Orthorhombic Ti3Pt2PdGa2Al from first principles

This crystal was built from Ti3Pt2PdZn2Al (Amm2) by replacing Zn by Ga.

How was it computed?
r2SCAN: meta-GGA DFT (our DFT code), gave the structure
HSE06: hybrid DFT (our DFT code), relaxed for itself
PBEsol: plane-wave DFT (our DFT code), relaxed for itself

Computing times, on virtual CPUs of a shared AMD EPYC server
Method | k-points | One run
r2SCAN (our DFT code) | 11×5×5 | 83 s on 1 CPU
PBEsol (our DFT code) | 11×5×5 | 55 s on 1 CPU
r2SCAN+rVV10+SOC (our DFT code) | 11×5×5 | 1.9 min on 12 CPUs
mBEEF (VASP) | 11×5×5 | not given
HSE06 (our DFT code) | 10×5×5 | 77 s on 6 CPUs
PBEsol+DMFT (w2dynamics) | 10×6×6 | not given
One run is the wall time to compute the 9-atom cell from scratch, at fixed geometry with those k-points, plus any analysis of its bands, orbitals and charges, which differs between methods. DMFT's k-points and times are for primitive cells, which can have fewer atoms, and one run covers its bands and all the iterations of its loop.

A machine-learned potential finds that this structure, once disturbed, distorts and gains at least 18 meV per atom. HSE06 tends to make a metal's bands too wide and its moments too large, so a GGA is often nearer to measurement. The density of states is a broadened average over interpolated bands, and can be 20% or more from the value at the Fermi level itself. A review of the runs doubts the density of states, as the average over energy may be far from the value at the Fermi level itself, and can even change the other way.

Where are the atoms?
The crystal is orthorhombic, Amm2 (No. 38), with a = 3.116 Å, b = 12.500 Å, c = 7.172 Å. Its sites are Al 2b (1/2, 0, 0.360); Ti 2a (0, 0, 0.021), 4d (0, 0.1943, 0.445); Ga 4e (1/2, 0.3575, 0.273); Pd 2a (0, 0, 0.637); Pt 4e (1/2, 0.1628, 0.136).

What is known of its stability?
At 0 K, the machine-learned potential SevenNet-l3i5 finds it unstable, with imaginary vibration in a supercell of 36 atoms (down to 36i cm⁻¹).

What does the calculation predict?
Property | Method and value
Formation energy (eV/atom) | r2SCAN gives −0.849, HSE06 gives −0.910, PBEsol gives −0.819
Volume per atom (Å³) | r2SCAN gives 15.52, HSE06 gives 15.37, PBEsol gives 15.25
Bulk modulus (GPa) | PBEsol gives 161
Density of states at E_F (states/eV per atom) | r2SCAN gives 0.56, HSE06 gives 0.29, PBEsol gives 0.64
Highest phonon at Γ (cm⁻¹) | PBEsol gives 343

It has no band gap in r2SCAN, and the states at the Fermi level are mainly Ti d. It has none in HSE06 either. Dynamical mean-field theory (PBEsol+DMFT in w2dynamics; U = 5.1 eV and J = 0.7 eV on Pd d; U = 3.7 eV and J = 0.57 eV on Ti d) describes the paramagnet at 600 K. Such results depend on U and J. The paramagnet is a Fermi liquid. It has a mass enhancement of 1.3 and no large unscreened d moment.